Relaxed structures from a DFT study of Ge on Mo's site in MoS2 (R3m)

They can include metastable forms and reference structures, such as a clean host or a free molecule. Learned potentials proposed many of the starting structures, and made any amorphous part.

A periodic cell (GeMo15S32, charge +1, net moment 1 μB), relaxed in DD-RSH-CAM:
48
Lattice="6.3508 -3.6667 -6.1949 0 7.3333 -6.1949 6.3508 3.6667 6.1949" pbc="T T T"
S 4.763 0.957 -7.752
S 7.944 0.958 -7.752
S 4.793 6.409 -7.751
S 7.914 6.409 -7.751
S 6.354 -1.755 -7.714
S 3.202 3.651 -7.749
S 6.353 3.673 -7.729
S 9.504 3.651 -7.749
S 1.633 6.392 -7.706
S 11.074 6.391 -7.707
Mo 4.74 -0.83 -6.199
Mo 7.97 -0.83 -6.199
Mo 3.186 1.834 -6.197
Mo 6.356 1.84 -6.197
Mo 1.65 4.521 -6.197
Mo 11.06 4.52 -6.198
Mo 4.771 4.583 -6.196
Mo 7.939 4.583 -6.197
Mo 3.266 7.312 -6.198
Mo 9.444 7.312 -6.199
S 6.355 -1.762 -4.689
S 6.355 3.672 -4.663
S 1.638 6.389 -4.685
S 11.069 6.387 -4.685
S 4.763 0.954 -4.641
S 7.946 0.954 -4.642
S 3.203 3.648 -4.644
S 9.506 3.648 -4.644
S 4.795 6.409 -4.642
S 7.915 6.409 -4.642
S 3.172 1.837 -1.527
S 6.353 1.837 -1.546
S 9.534 1.837 -1.527
S 4.769 4.58 -1.541
S 7.938 4.581 -1.54
S 6.354 7.336 -1.527
Ge 0.003 0.009 -0.002
Mo 6.356 -0.001 -0.003
Mo 4.777 2.748 -0.003
Mo 7.933 2.747 -0.003
Mo 3.174 5.501 -0.003
Mo 6.355 5.493 -0.003
S 3.174 1.837 1.521
S 6.355 1.836 1.541
S 9.535 1.836 1.521
S 4.771 4.579 1.537
S 7.938 4.579 1.537
S 6.354 7.335 1.521
